Relaxed structures: BaFe2As2

Films of BaFe2As2 with (101) faces were cut to different thicknesses. Each has the bulk's composition, and bare surfaces. The in-plane lattice was held at the bulk's, and all atoms relaxed.

The (101) surface of BaFe2As2 (I4/mmm), 3.8 Å film, relaxed in PBE (GPAW) (doubtful):
5
Lattice="3.9718 0 0 -1.9859 6.6311 0 0 0 15.6189" pbc="T T F"
As 1.986 1.295 6.256
Fe 0 1.991 7.274
Ba 1.986 5.441 7.809
Fe 1.986 2.261 8.345
As 0 2.957 9.363

The (101) surface of BaFe2As2 (I4/mmm), 7.6 Å film, relaxed in PBE (GPAW) (doubtful):
10
Lattice="3.9718 0 0 -1.9859 6.6311 0 0 0 19.4049" pbc="T T F"
As 1.986 1.605 6.84
Ba 1.986 5.064 7.382
Fe 0 2.132 7.772
Fe 1.986 2.124 9.253
As 0 6.408 9.632
As 0 3.285 9.773
Fe 0 0.937 10.152
Fe 1.986 0.929 11.633
Ba 1.986 4.629 12.023
As 0 1.456 12.565

The (101) surface of BaFe2As2 (I4/mmm), 11.4 Å film, relaxed in PBE (GPAW) (doubtful):
15
Lattice="3.9718 0 0 -1.9859 6.6311 0 0 0 23.191" pbc="T T F"
As 1.986 1.34 6.468
Fe 0 2.299 7.064
Ba 1.986 5.51 7.634
Fe 1.986 1.841 8.761
As 0 3.043 9.204
As 1.986 0.07 10.264
Fe 0 1.23 10.661
Ba 1.986 4.251 11.595
Fe 1.986 0.642 12.53
As 0 1.802 12.927
As 0 5.46 13.987
Fe 0 0.031 14.43
Ba 1.986 2.992 15.557
Fe 0 6.203 16.127
As 0 0.532 16.723
